Hexagonal Ag4BC3 from first principles

This crystal was built from LiB (P63/mmc) by replacing Li by Ag, then replacing 75% of the B by C in an ordered pattern.

VASP relaxed the cell in r2SCAN, with PBE PAW potentials (B, C, Ag), a 520 eV cutoff, Gaussian smearing of 0.1 eV. A copy was also relaxed with PBEsol (VASP) and the machine-learned potential SevenNet-0.

Computing times, on virtual CPUs of a shared Intel Xeon server
Method | k-points | One run
r2SCAN (VASP) | 11×11×6 | 3.8 min on 1 CPU
PBEsol (VASP) | 11×11×6 | 1.8 min on 1 CPU
LAK (VASP) | 11×11×6 | 6.4 min on 1 CPU
SevenNet-0 | n/a | under 1 s on 1 CPU
One run is the wall time to compute the 8-atom cell from scratch, at fixed geometry with those k-points, plus any analysis of its bands, orbitals and charges, which differs between methods.

The cell's proportions changed by 27% as it relaxed. A machine-learned potential finds that this structure, once disturbed, distorts and gains at least 201 meV per atom. The formation energy's elemental references include diamond-cubic C. The density of states is a broadened average over interpolated bands, and can be 20% or more from the value at the Fermi level itself.

data_Ag4BC3
_symmetry_space_group_name_H-M 'P-6m2'
_symmetry_Int_Tables_number 187
_cell_length_a 4.828
_cell_length_b 4.828
_cell_length_c 5.469
_cell_angle_alpha 90
_cell_angle_beta 90
_cell_angle_gamma 120
loop_
_atom_site_label
_atom_site_fract_x
_atom_site_fract_y
_atom_site_fract_z
Ag1 0.3333 0.6667 0
Ag2 0.3333 0.6667 0.5
Ag3 0.6667 0.3333 0.2534
C1 0 0 0
B1 0 0 0.5
C2 0 0 0.238

At 0 K, SevenNet-0 finds it unstable against strain. In r2SCAN it is unstable against its elements.

Method | Formation energy (eV/atom) | Volume per atom (Å³) | Density of states within 0.4 eV of E_F (states/eV per atom)
r2SCAN | 0.751 | 13.80 | 0.25
PBEsol | 0.817 | 12.93 | 0.25
SevenNet-0 | 0.550 | 14.49 | n/a

It has no band gap in r2SCAN, and the states at the Fermi level are mainly C p, Ag s and Ag d.